LaIrC2 (P41)

This crystal was built from LaRuC2 (Cmcm; itself a constructed crystal) by relaxing it anew from a structure of space group P41, then replacing Ru by Ir.

We optimised the atoms and lattice with plane-wave r2SCAN in VASP, keeping the symmetry. For comparison we relaxed it with PBEsol (VASP) and the machine-learned potential PET-OMat-S.

Computing times, on virtual CPUs of a shared Intel Xeon server
Method | k-points | One run
r2SCAN (VASP) | 8×8×2 | 4.5 min on 16 CPUs
PBEsol (VASP) | 8×8×2 | 2.2 min on 8 CPUs
HSE06 (VASP) | 5×5×1 | 13 min on 16 CPUs
PET-OMat-S | n/a | under 1 s on 1 CPU
One run is the wall time to compute the 16-atom cell from scratch, at fixed geometry with those k-points, plus any analysis of its bands, orbitals and charges, which differs between methods.

The formation energy's elemental references include diamond-cubic C.

Tetragonal, P41 (No. 76), with a = 4.001 Å, c = 15.268 Å
C 4a (0.342, 0.153, 0.3913), 4a (0.329, 0.351, 0.4645)
Ir 4a (0.343, 0.348, 0.5994)
La 4a (0.149, 0.153, 0.0050)

At 0 K, PET-OMat-S finds no imaginary vibration in a supercell of 64 atoms.

Method | Formation energy (eV/atom) | Volume per atom (Å³) | Bulk modulus (GPa)
r2SCAN | −0.487 | 15.28 | n/a
PBEsol | −0.332 | 14.86 | n/a
PET-OMat-S | −0.337 | 15.40 | 153

It has no band gap in r2SCAN.